Crystal record: Ba2Hf2O5S (I4/mmm)

The starting structure is that of BaHfO3 (P4mm), with 1/6 of the O replaced by S in one ordered arrangement.

How was it computed?
VASP relaxed the cell in PBE, with PBE PAW potentials (O, S, Ba_sv, Hf_pv), a 520 eV cutoff, Gaussian smearing of 0.02 eV. That geometry also served for the hybrid HSE06@PBE (GPAW). A copy was also relaxed with the machine-learned potential SevenNet-0.

Computing times, on virtual CPUs of a shared server
Method | k-points | One run
PBE (VASP) | 6×6×6 | not given
HSE06@PBE (GPAW) | 3×3×3 | 2.2 min on 4 CPUs
SevenNet-0 | n/a | under 1 s on 1 CPU
One run is the wall time to compute the 10-atom cell from scratch, at fixed geometry with those k-points, plus any analysis of its bands, orbitals and charges, which differs between methods.

The formation energy's elemental references include the S8 molecule.

Where are the atoms?
The crystal is tetragonal (I4/mmm). Its primitive cell in fractional coordinates:
a, b, c = 6.261, 6.261, 6.261 Å; α, β, γ = 123.22°, 123.22°, 84.51°
O 0 0.5 0
O 0 0 0.5
O 0 0 0
O 0.5 0 0
O 0.5 0.5 0.5
S 0.5 0.5 0
Ba 0.5 0 0.5
Ba 0 0.5 0.5
Hf 0.77 0.77 0
Hf 0.23 0.23 0

Hf has 5 O at 2.11 to 2.13 and 1 S at 2.50 Å.

What does the calculation predict?
Property | Method and value
Band gap (eV) | PBE gives 2.16, HSE06@PBE gives 3.46
Formation energy (eV/atom) | PBE gives −3.018, SevenNet-0 gives −3.060
Volume per atom (Å³) | PBE gives 16.43, SevenNet-0 gives 16.44
Bulk modulus (GPa) | SevenNet-0 gives 143
Harmonic-mean electron mass (m_e) | PBE gives 0.429
Harmonic-mean hole mass (m_e) | PBE gives 0.51

In PBE the gap is direct; the valence edge is mainly S p and O p; the conduction edge is mainly Hf d.

What is known of its stability?
At 0 K, SevenNet-0 finds it unstable, with imaginary vibration at the zone centre (down to 66i cm⁻¹).